Relaxed structures: Ta4CoAl

One point defect at a time was put into Ta4CoAl: Co-on-Al antisite; Ta vacancy; O interstitial. The perfect cell has 24 atoms. Its lattice was held, and the atoms relaxed.

Ta4CoAl (P4/mcc), relaxed in r2SCAN:
{"group": "P4/mcc", "cell": {"a": 6.249, "c": 5.025}, "sites": [["Al", "2c", 0.5, 0.5, 0.25], ["Co", "2a", 0, 0, 0.25], ["Ta", "8m", 0.144, 0.3282, 0.5]]}

Ta4CoAl (P4/mcc), relaxed in PBEsol:
{"group": "P4/mcc", "cell": {"a": 6.221, "c": 4.994}, "sites": [["Al", "2c", 0.5, 0.5, 0.25], ["Co", "2a", 0, 0, 0.25], ["Ta", "8m", 0.1437, 0.3285, 0.5]]}

Ta4CoAl (P4/mcc), relaxed in r2SCAN+rVV10:
{"group": "P4/mcc", "cell": {"a": 6.233, "c": 5.012}, "sites": [["Al", "2c", 0.5, 0.5, 0.25], ["Co", "2a", 0, 0, 0.25], ["Ta", "8m", 0.1441, 0.3283, 0.5]]}

A neutral Co-on-Al antisite in Ta4CoAl (P4/mcc), 24-atom cell, relaxed in r2SCAN:
{"group": "I422", "cell": {"a": 8.838, "c": 10.05}, "sites": [["Al", "2b", 0, 0, 0.5], ["Al", "4e", 0, 0, 0.2468], ["Co", "2a", 0, 0, 0], ["Co", "4c", 0, 0.5, 0], ["Co", "4d", 0, 0.5, 0.25], ["Ta", "16k", 0.0906, 0.2658, 0.374], ["Ta", "16k", 0.0912, 0.2554, 0.8791]]}

A neutral Co-on-Al antisite in Ta4CoAl (P4/mcc), 24-atom cell, relaxed in PBEsol:
{"group": "I422", "cell": {"a": 8.798, "c": 9.988}, "sites": [["Al", "2b", 0, 0, 0.5], ["Al", "4e", 0, 0, 0.2464], ["Co", "2a", 0, 0, 0], ["Co", "4c", 0, 0.5, 0], ["Co", "4d", 0, 0.5, 0.25], ["Ta", "16k", 0.091, 0.2655, 0.374], ["Ta", "16k", 0.0917, 0.2557, 0.8791]]}

A neutral Co-on-Al antisite in Ta4CoAl (P4/mcc), 24-atom cell, relaxed in r2SCAN+rVV10:
{"group": "I422", "cell": {"a": 8.815, "c": 10.024}, "sites": [["Al", "2b", 0, 0, 0.5], ["Al", "4e", 0, 0, 0.2468], ["Co", "2a", 0, 0, 0], ["Co", "4c", 0, 0.5, 0], ["Co", "4d", 0, 0.5, 0.25], ["Ta", "16k", 0.0907, 0.2656, 0.374], ["Ta", "16k", 0.0912, 0.2554, 0.879]]}

A neutral Ta vacancy in Ta4CoAl (P4/mcc), 24-atom cell, relaxed in r2SCAN:
23
Lattice="6.2494 0 -5.0248 0 -6.2494 5.0248 -6.2494 0 -5.0248" pbc="T T T"
Ta 0.897 -1.995 -7.643
Ta -2.007 -0.905 -7.55
Co -0.008 -0.069 -6.258
Ta -0.606 -2.339 -5.025
Ta -4.245 -0.872 -5.025
Ta 2.101 -0.881 -5.025
Co -0.028 -6.118 -3.801
Al 3.007 -3.158 -3.783
Al -3.079 -3.091 -3.767
Co -0.008 -0.069 -3.791
Ta 2.011 -5.372 -2.526
Ta -2.007 -0.905 -2.5
Ta -0.913 -4.169 -2.436
Ta 0.897 -1.995 -2.406
Al 3.171 -3.091 -1.258
Al -3.242 -3.158 -1.242
Ta -1.974 -5.381 0
Ta 4.136 -5.324 0
Ta 0.922 -4.18 0
Ta -0.995 -2.066 0
Ta -0.913 -4.169 2.436
Ta 2.011 -5.372 2.526
Co -0.028 -6.118 3.801

A neutral Ta vacancy in Ta4CoAl (P4/mcc), 24-atom cell, relaxed in PBEsol:
23
Lattice="6.2208 0 -4.9941 0 -6.2208 4.9941 -6.2208 0 -4.9941" pbc="T T T"
Ta 0.888 -1.982 -7.603
Ta -1.999 -0.899 -7.508
Co -0.012 -0.074 -6.218
Ta -0.577 -2.363 -4.994
Ta -4.222 -0.85 -4.994
Ta 2.095 -0.878 -4.994
Co -0.022 -6.085 -3.782
Al 2.982 -3.15 -3.759
Co -0.012 -0.074 -3.77
Al -3.063 -3.069 -3.744
Ta 2.01 -5.352 -2.497
Ta -1.999 -0.899 -2.48
Ta -0.906 -4.147 -2.422
Ta 0.888 -1.982 -2.385
Al -3.239 -3.15 -1.235
Al 3.158 -3.069 -1.25
Ta -1.971 -5.356 0
Ta 4.103 -5.294 0
Ta 0.917 -4.164 0
Ta -0.995 -2.052 0
Ta -0.906 -4.147 2.422
Ta 2.01 -5.352 2.497
Co -0.022 -6.085 3.782

A neutral Ta vacancy in Ta4CoAl (P4/mcc), 24-atom cell, relaxed in r2SCAN+rVV10:
23
Lattice="6.2332 0 -5.0121 0 -6.2332 5.0121 -6.2332 0 -5.0121" pbc="T T T"
Ta 0.894 -1.99 -7.625
Ta -2.003 -0.903 -7.532
Co -0.008 -0.07 -6.243
Ta -0.595 -2.348 -5.012
Ta -4.232 -0.866 -5.012
Ta 2.096 -0.879 -5.012
Co -0.026 -6.1 -3.793
Al 2.995 -3.152 -3.774
Al -3.07 -3.08 -3.758
Co -0.008 -0.07 -3.781
Ta 2.007 -5.356 -2.518
Ta -2.003 -0.903 -2.493
Ta -0.911 -4.158 -2.43
Ta 0.894 -1.99 -2.399
Al 3.163 -3.08 -1.254
Al -3.238 -3.152 -1.238
Ta -1.971 -5.368 0
Ta 4.122 -5.307 0
Ta 0.921 -4.168 0
Ta -0.994 -2.06 0
Ta -0.911 -4.158 2.43
Ta 2.007 -5.356 2.518
Co -0.026 -6.1 3.793

A neutral O interstitial in Ta4CoAl (P4/mcc), 24-atom cell, relaxed in r2SCAN:
25
Lattice="6.2494 0 -5.0248 0 -6.2494 5.0248 -6.2494 0 -5.0248" pbc="T T T"
Ta 0.948 -2.056 -7.513
Ta -1.881 -0.927 -7.513
Ta -4.238 -0.908 -5.094
Ta 0.904 -4.159 -5.016
Ta -0.916 -2.016 -5.01
Ta 2.011 -0.908 -4.911
Co 0.072 -6.236 -3.754
Al 3.155 -3.205 -3.763
Al -3.101 -3.072 -3.759
Ta 2.045 -5.337 -2.489
Ta -4.151 -5.21 -2.489
Ta -0.986 -4.312 -2.489
Ta 0.7 -2.193 -2.489
O 2.331 -1.013 -2.484
Ta -2.057 -0.863 -2.488
Co 0.072 -6.236 -1.224
Al 3.156 -3.206 -1.215
Al -3.101 -3.072 -1.219
Ta -2.052 -5.378 0.033
Ta 4.197 -5.379 0.016
Ta 0.904 -4.159 0.038
Ta -0.916 -2.016 0.033
Co -0.051 -6.201 1.266
Ta -0.892 -4.152 2.536
Co -0.052 -6.2 3.806

A neutral O interstitial in Ta4CoAl (P4/mcc), 24-atom cell, relaxed in PBEsol:
25
Lattice="6.2208 0 -4.9941 0 -6.2208 4.9941 -6.2208 0 -4.9941" pbc="T T T"
Ta 0.947 -2.048 -7.467
Ta -1.869 -0.924 -7.467
Ta -4.215 -0.904 -5.074
Ta 0.897 -4.132 -4.99
Ta -0.909 -2.006 -4.98
Ta 2.005 -0.904 -4.869
Co 0.077 -6.205 -3.737
Al 3.137 -3.185 -3.737
Al -3.086 -3.057 -3.736
Ta 2.042 -5.317 -2.474
Ta -4.134 -5.188 -2.474
Ta -0.985 -4.302 -2.474
Ta 0.681 -2.189 -2.474
O 2.322 -1.022 -2.469
Ta -2.053 -0.856 -2.473
Co 0.076 -6.204 -1.211
Al 3.137 -3.187 -1.21
Al -3.085 -3.058 -1.211
Ta -2.046 -5.357 0.035
Ta 4.174 -5.357 0.013
Ta 0.897 -4.132 0.042
Ta -0.91 -2.005 0.034
Co -0.045 -6.171 1.265
Ta -0.887 -4.127 2.52
Co -0.046 -6.17 3.776

A neutral O interstitial in Ta4CoAl (P4/mcc), 24-atom cell, relaxed in r2SCAN+rVV10:
25
Lattice="6.2332 0 -5.0121 0 -6.2332 5.0121 -6.2332 0 -5.0121" pbc="T T T"
Ta 0.947 -2.051 -7.494
Ta -1.874 -0.924 -7.494
Ta -4.225 -0.906 -5.084
Ta 0.902 -4.147 -5.004
Ta -0.914 -2.012 -4.998
Ta 2.008 -0.906 -4.895
Al 3.146 -3.195 -3.752
Co 0.074 -6.22 -3.746
Al -3.093 -3.063 -3.75
Ta 2.041 -5.322 -2.483
Ta -4.14 -5.197 -2.483
Ta -0.985 -4.301 -2.483
Ta 0.694 -2.19 -2.482
O 2.326 -1.016 -2.478
Ta -2.053 -0.861 -2.482
Co 0.073 -6.219 -1.219
Al 3.147 -3.196 -1.212
Al -3.093 -3.064 -1.215
Ta -2.048 -5.363 0.033
Ta 4.185 -5.364 0.016
Ta 0.902 -4.147 0.039
Ta -0.914 -2.011 0.033
Co -0.049 -6.185 1.264
Ta -0.89 -4.14 2.53
Co -0.051 -6.184 3.795
